Relaxed structures: Zn

In pure Zn, every Zn atom was replaced by Cd or Hg. Each began in the structure of Zn, and the atoms and the lattice relaxed within its symmetry.

Zn (P63/mmc), relaxed in LDA (VASP):
{"group": "P6_3/mmc", "cell": {"a": 2.576, "c": 4.739}, "sites": [["Zn", "2c", "1/3", "2/3", 0.25]]}

Zn (P63/mmc), relaxed in r2SCAN+SOC (our DFT code):
{"group": "P6_3/mmc", "cell": {"a": 2.618, "c": 4.834}, "sites": [["Zn", "2c", "1/3", "2/3", 0.25]]}

Cd (P63/mmc), relaxed in r2SCAN+SOC (our DFT code):
{"group": "P6_3/mmc", "cell": {"a": 2.958, "c": 5.797}, "sites": [["Cd", "2c", "1/3", "2/3", 0.25]]}

Cd (P63/mmc), relaxed in PBE (CP2K):
{"group": "P6_3/mmc", "cell": {"a": 3.031, "c": 5.847}, "sites": [["Cd", "2c", "1/3", "2/3", 0.25]]}

Hg (P63/mmc), relaxed in PBEsol (our DFT code) (doubtful):
{"group": "P6_3/mmc", "cell": {"a": 3.244, "c": 5.203}, "sites": [["Hg", "2c", "1/3", "2/3", 0.25]]}

Hg (P63/mmc), relaxed in LDA (VASP):
{"group": "P6_3/mmc", "cell": {"a": 3.177, "c": 5.157}, "sites": [["Hg", "2c", "1/3", "2/3", 0.25]]}

Hg (P63/mmc), relaxed in PBE (CP2K) (doubtful: it relaxed to a cell whose proportions differ from the given one's by over 8%):
{"group": "P6_3/mmc", "cell": {"a": 3.673, "c": 5.397}, "sites": [["Hg", "2c", "1/3", "2/3", 0.25]]}
